Relaxed structures: Ge3Sb2Se3Te3

One point defect at a time was put into Ge3Sb2Se3Te3: Ge vacancy (site 2 of 3); Te vacancy (next to 6 Sb); O interstitial. The perfect cell has 33 atoms. Its lattice was held, and the atoms relaxed.

Ge3Sb2Se3Te3 (P1), relaxed in rVV10:
33
Lattice="6.2634 -3.6162 0.002 -0.0028 -7.2371 0.001 -0.0041 2.4153 -20.9995" pbc="T T T"
Te -0.007 -4.822 -20.706
Te 4.17 -4.82 -20.705
Te 2.083 -1.202 -20.706
Se 2.082 -6.028 -17.999
Se -0.005 -2.411 -18
Se 4.171 -2.409 -17.999
Ge 2.082 -3.616 -16.751
Ge 4.169 -7.233 -16.75
Ge 6.259 -3.614 -16.75
Se -0.005 -4.823 -14.546
Se 4.171 -4.822 -14.545
Se 2.085 -1.204 -14.546
Ge 2.082 -6.029 -13.282
Ge 6.259 -6.027 -13.281
Ge 4.172 -2.41 -13.282
Se 4.172 -7.233 -11.163
Se 2.085 -3.616 -11.164
Se -0.002 0.002 -11.165
Sb -0.004 -4.823 -9.587
Sb 4.172 -4.822 -9.586
Sb 2.085 -1.204 -9.587
Te 2.084 -6.028 -7.537
Te -0.003 -2.41 -7.538
Te 4.174 -2.409 -7.537
Sb -0.001 0 -5.351
Sb 4.173 -7.235 -5.349
Sb 2.086 -3.617 -5.35
Te -0.003 -4.824 -3.545
Te 4.174 -4.822 -3.544
Te 2.087 -1.204 -3.545
Ge 2.086 -6.03 -1.171
Ge -0.001 -2.412 -1.172
Ge 4.176 -2.411 -1.171

A neutral Ge vacancy (site 2 of 3) in Ge3Sb2Se3Te3 (P1), 33-atom cell, relaxed in rVV10:
32
Lattice="6.2634 -3.6162 0.002 -0.0028 -7.2371 0.001 -0.0041 2.4153 -20.9995" pbc="T T T"
Te 6.209 -8.414 -20.637
Te 4.173 -4.874 -20.637
Te 2.128 -1.173 -20.639
Se 1.94 -5.94 -18.009
Se 4.169 -2.571 -18.007
Se 0.139 -2.324 -18.009
Ge 2.082 -3.612 -16.958
Ge -0.004 0.007 -16.931
Se 0.015 -4.832 -14.578
Se 4.171 -4.803 -14.576
Se 2.065 -1.214 -14.578
Ge 2.069 -6.022 -13.335
Ge 0.009 -2.403 -13.336
Ge 4.172 -2.425 -13.337
Se 2.087 -3.616 -11.151
Se 4.172 -7.236 -11.139
Se 6.259 -3.614 -11.15
Sb 6.255 -8.44 -9.582
Sb 4.173 -4.824 -9.583
Sb 2.088 -1.205 -9.584
Te 2.085 -6.03 -7.505
Te -0.003 -2.412 -7.507
Te 4.174 -2.41 -7.509
Sb 4.172 -7.233 -5.339
Sb 2.083 -3.62 -5.332
Sb 0.002 -0.002 -5.333
Te 6.258 -8.442 -3.512
Te 4.173 -4.823 -3.514
Te 2.09 -1.206 -3.514
Ge 4.176 -2.411 -1.176
Ge 2.087 -6.03 -1.075
Ge -0.001 -2.412 -1.082

A neutral Te vacancy (next to 6 Sb) in Ge3Sb2Se3Te3 (P1), 33-atom cell, relaxed in rVV10:
32
Lattice="6.2634 -3.6162 0.002 -0.0028 -7.2371 0.001 -0.0041 2.4153 -20.9995" pbc="T T T"
Te -0.006 -4.815 -20.741
Te 4.16 -4.814 -20.738
Te 2.076 -1.206 -20.741
Se 2.112 -6.041 -17.984
Se 0.025 -2.431 -17.997
Se 4.196 -2.424 -17.995
Ge 4.196 -7.248 -16.747
Ge 2.113 -3.626 -16.736
Ge 0.019 -0.019 -16.745
Se 0.011 -4.834 -14.52
Se 4.232 -4.827 -14.513
Se 2.119 -1.25 -14.514
Ge 0.044 -2.414 -13.258
Ge 4.2 -2.449 -13.257
Ge 2.072 -6.024 -13.202
Se 4.246 -7.277 -11.106
Se 2.097 -3.642 -11.127
Se 0.029 0.005 -11.131
Sb 0.163 -4.919 -9.642
Sb 3.77 -5.066 -9.41
Sb 2.097 -0.737 -9.414
Te 6.253 -5.99 -7.478
Te 4.138 -2.421 -7.478
Sb 2.047 -3.74 -5.477
Sb 0.084 0.094 -5.472
Sb 4.04 -7.159 -5.433
Te 6.166 -8.384 -3.615
Te 4.222 -4.762 -3.633
Te 2.06 -1.278 -3.635
Ge 2.081 -6.027 -1.226
Ge 6.255 -6.024 -1.203
Ge 4.168 -2.407 -1.203

A neutral O interstitial in Ge3Sb2Se3Te3 (P1), 33-atom cell, relaxed in rVV10:
34
Lattice="6.2634 -3.6162 0.002 -0.0028 -7.2371 0.001 -0.0041 2.4153 -20.9995" pbc="T T T"
Te 0.398 -5.055 -20.883
Te 4.17 -4.353 -20.882
Te 1.679 -1.437 -20.883
O 4.169 -7.234 -19.348
Se 1.698 -5.806 -17.836
Se 4.17 -2.851 -17.835
Se 0.378 -2.188 -17.837
Ge 4.169 -7.233 -17.53
Ge 2.081 -3.615 -16.508
Ge -0.004 0.003 -16.509
Se 2.113 -1.188 -14.45
Se 6.23 -8.423 -14.447
Se 4.171 -4.851 -14.45
Ge 2.083 -6.028 -13.214
Ge 6.258 -6.026 -13.212
Ge 4.172 -2.409 -13.214
Se 4.172 -7.23 -11.165
Se 2.081 -3.618 -11.166
Se 0.001 0 -11.167
Sb 0.005 -4.821 -9.608
Sb 4.172 -4.827 -9.607
Sb 2.076 -1.202 -9.608
Te 2.084 -6.03 -7.577
Te -0.002 -2.412 -7.58
Te 4.174 -2.409 -7.543
Sb 4.173 -7.228 -5.428
Sb 2.08 -3.621 -5.428
Sb 0.005 -0.003 -5.428
Te 6.219 -8.465 -3.623
Te 4.174 -4.775 -3.623
Te 2.129 -1.229 -3.625
Ge 2.086 -6.031 -1.496
Ge -0.001 -2.412 -1.497
Ge 4.175 -2.411 -0.16
